Relaxed structures: ScInN2

One point defect at a time was put into ScInN2: Sc vacancy (site 2 of 3); Sc-on-In antisite (site 1 of 3); O interstitial. The perfect cell has 36 atoms. Its lattice was held, and the atoms relaxed.

ScInN2 (P3m1), relaxed in r2SCAN (VASP):
{"group": "P3m1", "cell": {"a": 3.257, "c": 15.766}, "sites": [["In", "1b", "1/3", "2/3", 0.3357], ["In", "1c", "2/3", "1/3", 0.1635], ["In", "1c", "2/3", "1/3", 0.6678], ["N", "1a", 0, 0, 0.2496], ["N", "1a", 0, 0, 0.7544], ["N", "1b", "1/3", "2/3", 0.077], ["N", "1b", "1/3", "2/3", 0.581], ["N", "1c", "2/3", "1/3", 0.4223], ["N", "1c", "2/3", "1/3", 0.9157], ["Sc", "1a", 0, 0, 0.5017], ["Sc", "1a", 0, 0, 0.9978], ["Sc", "1b", "1/3", "2/3", 0.8334]]}

A neutral Sc vacancy (site 2 of 3) in ScInN2 (P3m1), 36-atom cell, spin-polarized, relaxed in r2SCAN (VASP):
{"group": "P31m", "cell": {"a": 5.642, "c": 15.766}, "sites": [["In", "3c", 0, 0.323, 0.6602], ["In", "3c", 0, 0.6649, 0.8357], ["In", "3c", 0, 0.6772, 0.3362], ["N", "1a", 0, 0, 0.2469], ["N", "1a", 0, 0, 0.7484], ["N", "2b", "1/3", "2/3", 0.2426], ["N", "2b", "1/3", "2/3", 0.7528], ["N", "3c", 0, 0.3322, 0.9234], ["N", "3c", 0, 0.3558, 0.4143], ["N", "3c", 0, 0.6442, 0.5825], ["N", "3c", 0, 0.6666, 0.0838], ["Sc", "1a", 0, 0, 0.0027], ["Sc", "2b", "1/3", "2/3", 0.0026], ["Sc", "2b", "1/3", "2/3", 0.4979], ["Sc", "3c", 0, 0.3361, 0.168]]}

A neutral Sc vacancy (site 2 of 3) in ScInN2 (P3m1), 36-atom cell, spin-polarized, relaxed in PBEsol (VASP) (doubtful):
{"group": "P31m", "cell": {"a": 5.615, "c": 15.66}, "sites": [["In", "3c", 0, 0.3233, 0.6593], ["In", "3c", 0, 0.6652, 0.8363], ["In", "3c", 0, 0.6771, 0.3365], ["N", "1a", 0, 0, 0.2455], ["N", "1a", 0, 0, 0.7486], ["N", "2b", "1/3", "2/3", 0.2415], ["N", "2b", "1/3", "2/3", 0.753], ["N", "3c", 0, 0.3323, 0.9245], ["N", "3c", 0, 0.3554, 0.4146], ["N", "3c", 0, 0.6446, 0.5814], ["N", "3c", 0, "2/3", 0.0839], ["Sc", "1a", 0, 0, 0.0032], ["Sc", "2b", "1/3", "2/3", 0.0033], ["Sc", "2b", "1/3", "2/3", 0.4974], ["Sc", "3c", 0, 0.3357, 0.1683]]}

A neutral Sc-on-In antisite (site 1 of 3) in ScInN2 (P3m1), 36-atom cell, relaxed in r2SCAN (VASP):
{"group": "P31m", "cell": {"a": 5.642, "c": 15.766}, "sites": [["In", "1a", 0, 0, 0.3323], ["In", "2b", "1/3", "2/3", 0.3324], ["In", "2b", "1/3", "2/3", 0.8369], ["In", "3c", 0, 0.6653, 0.665], ["N", "1a", 0, 0, 0.0847], ["N", "1a", 0, 0, 0.578], ["N", "2b", "1/3", "2/3", 0.0836], ["N", "2b", "1/3", "2/3", 0.5781], ["N", "3c", 0, 0.3312, 0.7512], ["N", "3c", 0, 0.3335, 0.2455], ["N", "3c", 0, 0.6667, 0.4191], ["N", "3c", 0, 0.6763, 0.9217], ["Sc", "1a", 0, 0, 0.8346], ["Sc", "3c", 0, 0.3326, 0.0019], ["Sc", "3c", 0, 0.333, 0.4987], ["Sc", "3c", 0, 0.6669, 0.1664]]}

A neutral Sc-on-In antisite (site 1 of 3) in ScInN2 (P3m1), 36-atom cell, relaxed in PBEsol (VASP):
{"group": "P31m", "cell": {"a": 5.615, "c": 15.66}, "sites": [["In", "1a", 0, 0, 0.3321], ["In", "2b", "1/3", "2/3", 0.3322], ["In", "2b", "1/3", "2/3", 0.8376], ["In", "3c", 0, 0.665, 0.6647], ["N", "1a", 0, 0, 0.085], ["N", "1a", 0, 0, 0.5773], ["N", "2b", "1/3", "2/3", 0.0836], ["N", "2b", "1/3", "2/3", 0.5772], ["N", "3c", 0, 0.331, 0.7514], ["N", "3c", 0, 0.3336, 0.2447], ["N", "3c", 0, 0.6667, 0.4195], ["N", "3c", 0, 0.6778, 0.9225], ["Sc", "1a", 0, 0, 0.8349], ["Sc", "3c", 0, 0.3326, 0.0022], ["Sc", "3c", 0, 0.333, 0.4985], ["Sc", "3c", 0, 0.667, 0.1664]]}

A neutral O interstitial in ScInN2 (P3m1), 36-atom cell, relaxed in r2SCAN (VASP):
{"group": "P31m", "cell": {"a": 5.642, "c": 15.766}, "sites": [["In", "3c", 0, 0.3579, 0.6544], ["In", "3c", 0, 0.6487, 0.8425], ["In", "3c", 0, 0.6674, 0.3286], ["N", "1a", 0, 0, 0.2444], ["N", "1a", 0, 0, 0.7926], ["N", "2b", "1/3", "2/3", 0.2445], ["N", "2b", "1/3", "2/3", 0.7455], ["N", "3c", 0, 0.3325, 0.4141], ["N", "3c", 0, 0.3396, 0.9294], ["N", "3c", 0, 0.6663, 0.5689], ["N", "3c", 0, 0.6684, 0.0867], ["O", "1a", 0, 0, 0.7018], ["Sc", "1a", 0, 0, 0.0041], ["Sc", "1a", 0, 0, 0.4937], ["Sc", "2b", "1/3", "2/3", 0.0065], ["Sc", "2b", "1/3", "2/3", 0.4896], ["Sc", "3c", 0, 0.3327, 0.1666]]}

A neutral O interstitial in ScInN2 (P3m1), 36-atom cell, relaxed in PBEsol (VASP):
{"group": "P31m", "cell": {"a": 5.615, "c": 15.66}, "sites": [["In", "3c", 0, 0.3588, 0.6537], ["In", "3c", 0, 0.6481, 0.8433], ["In", "3c", 0, 0.6674, 0.3283], ["N", "1a", 0, 0, 0.2437], ["N", "1a", 0, 0, 0.7929], ["N", "2b", "1/3", "2/3", 0.2439], ["N", "2b", "1/3", "2/3", 0.7454], ["N", "3c", 0, 0.3325, 0.4143], ["N", "3c", 0, 0.3388, 0.9306], ["N", "3c", 0, 0.6672, 0.5678], ["N", "3c", 0, 0.6683, 0.087], ["O", "1a", 0, 0, 0.7025], ["Sc", "1a", 0, 0, 0.0046], ["Sc", "1a", 0, 0, 0.4933], ["Sc", "2b", "1/3", "2/3", 0.007], ["Sc", "2b", "1/3", "2/3", 0.489], ["Sc", "3c", 0, 0.3328, 0.1666]]}
